Relaxed structures: HfPdNiAl

In HfPdNiAl, every Pd atom was replaced by Cu, Zn or Pt. Each began in the structure of HfPdNiAl, and the atoms and the lattice relaxed within its symmetry.

HfPdNiAl (F-43m), relaxed in TPSS (VASP):
{"group": "F-43m", "cell": {"a": 6.23}, "sites": [["Al", "4b", 0, 0, 0.5], ["Hf", "4a", 0, 0, 0], ["Ni", "4c", 0.25, 0.25, 0.25], ["Pd", "4d", 0.25, 0.25, 0.75]]}

HfCuNiAl (F-43m), relaxed in PBEsol (our DFT code):
{"group": "F-43m", "cell": {"a": 6.076}, "sites": [["Al", "4b", 0, 0, 0.5], ["Cu", "4d", 0.25, 0.25, 0.75], ["Hf", "4a", 0, 0, 0], ["Ni", "4c", 0.25, 0.25, 0.25]]}

HfCuNiAl (F-43m), relaxed in LDA (GPAW):
{"group": "F-43m", "cell": {"a": 6.017}, "sites": [["Al", "4b", 0, 0, 0.5], ["Cu", "4d", 0.25, 0.25, 0.75], ["Hf", "4a", 0, 0, 0], ["Ni", "4c", 0.25, 0.25, 0.25]]}

HfCuNiAl (F-43m), relaxed in MS-PBEl (VASP):
{"group": "F-43m", "cell": {"a": 6.094}, "sites": [["Al", "4b", 0, 0, 0.5], ["Cu", "4d", 0.25, 0.25, 0.75], ["Hf", "4a", 0, 0, 0], ["Ni", "4c", 0.25, 0.25, 0.25]]}

HfCuNiAl (F-43m), relaxed in TPSS (VASP):
{"group": "F-43m", "cell": {"a": 6.092}, "sites": [["Al", "4b", 0, 0, 0.5], ["Cu", "4d", 0.25, 0.25, 0.75], ["Hf", "4a", 0, 0, 0], ["Ni", "4c", 0.25, 0.25, 0.25]]}

HfZnNiAl (F-43m), relaxed in PBEsol (our DFT code):
{"group": "F-43m", "cell": {"a": 6.153}, "sites": [["Al", "4b", 0, 0, 0.5], ["Hf", "4a", 0, 0, 0], ["Ni", "4c", 0.25, 0.25, 0.25], ["Zn", "4d", 0.25, 0.25, 0.75]]}

HfZnNiAl (F-43m), relaxed in LDA (GPAW):
{"group": "F-43m", "cell": {"a": 6.088}, "sites": [["Al", "4b", 0, 0, 0.5], ["Hf", "4a", 0, 0, 0], ["Ni", "4c", 0.25, 0.25, 0.25], ["Zn", "4d", 0.25, 0.25, 0.75]]}

HfZnNiAl (F-43m), relaxed in MS-PBEl (VASP):
{"group": "F-43m", "cell": {"a": 6.176}, "sites": [["Al", "4b", 0, 0, 0.5], ["Hf", "4a", 0, 0, 0], ["Ni", "4c", 0.25, 0.25, 0.25], ["Zn", "4d", 0.25, 0.25, 0.75]]}

HfZnNiAl (F-43m), relaxed in TPSS (VASP):
{"group": "F-43m", "cell": {"a": 6.167}, "sites": [["Al", "4b", 0, 0, 0.5], ["Hf", "4a", 0, 0, 0], ["Ni", "4c", 0.25, 0.25, 0.25], ["Zn", "4d", 0.25, 0.25, 0.75]]}

HfPtNiAl (F-43m), unstable to distortion according to a learned potential, relaxed in PBEsol (our DFT code):
{"group": "F-43m", "cell": {"a": 6.226}, "sites": [["Al", "4b", 0, 0, 0.5], ["Hf", "4a", 0, 0, 0], ["Ni", "4c", 0.25, 0.25, 0.25], ["Pt", "4d", 0.25, 0.25, 0.75]]}

HfPtNiAl (F-43m), unstable to distortion according to a learned potential, relaxed in LDA (GPAW):
{"group": "F-43m", "cell": {"a": 6.173}, "sites": [["Al", "4b", 0, 0, 0.5], ["Hf", "4a", 0, 0, 0], ["Ni", "4c", 0.25, 0.25, 0.25], ["Pt", "4d", 0.25, 0.25, 0.75]]}

HfPtNiAl (F-43m), unstable to distortion according to a learned potential, relaxed in MS-PBEl (VASP):
{"group": "F-43m", "cell": {"a": 6.235}, "sites": [["Al", "4b", 0, 0, 0.5], ["Hf", "4a", 0, 0, 0], ["Ni", "4c", 0.25, 0.25, 0.25], ["Pt", "4d", 0.25, 0.25, 0.75]]}

HfPtNiAl (F-43m), unstable to distortion according to a learned potential, relaxed in TPSS (VASP):
{"group": "F-43m", "cell": {"a": 6.251}, "sites": [["Al", "4b", 0, 0, 0.5], ["Hf", "4a", 0, 0, 0], ["Ni", "4c", 0.25, 0.25, 0.25], ["Pt", "4d", 0.25, 0.25, 0.75]]}

HfCuNiAl (F-43m), held on the lattice of HfPdNiAl, spin-polarized, relaxed in r2SCAN (our DFT code):
{"group": "F-43m", "cell": {"a": 6.231}, "sites": [["Al", "4b", 0, 0, 0.5], ["Cu", "4d", 0.25, 0.25, 0.75], ["Hf", "4a", 0, 0, 0], ["Ni", "4c", 0.25, 0.25, 0.25]]}

HfCuNiAl (F-43m), held on the lattice of HfPdNiAl, spin-polarized, relaxed in PBEsol (our DFT code):
{"group": "F-43m", "cell": {"a": 6.205}, "sites": [["Al", "4b", 0, 0, 0.5], ["Cu", "4d", 0.25, 0.25, 0.75], ["Hf", "4a", 0, 0, 0], ["Ni", "4c", 0.25, 0.25, 0.25]]}

HfCuNiAl (F-43m), held on the lattice of HfPdNiAl, spin-polarized, relaxed in MS-PBEl (VASP):
{"group": "F-43m", "cell": {"a": 6.223}, "sites": [["Al", "4b", 0, 0, 0.5], ["Cu", "4d", 0.25, 0.25, 0.75], ["Hf", "4a", 0, 0, 0], ["Ni", "4c", 0.25, 0.25, 0.25]]}

HfCuNiAl (F-43m), held on the lattice of HfPdNiAl, spin-polarized, relaxed in TPSS (VASP):
{"group": "F-43m", "cell": {"a": 6.23}, "sites": [["Al", "4b", 0, 0, 0.5], ["Cu", "4d", 0.25, 0.25, 0.75], ["Hf", "4a", 0, 0, 0], ["Ni", "4c", 0.25, 0.25, 0.25]]}
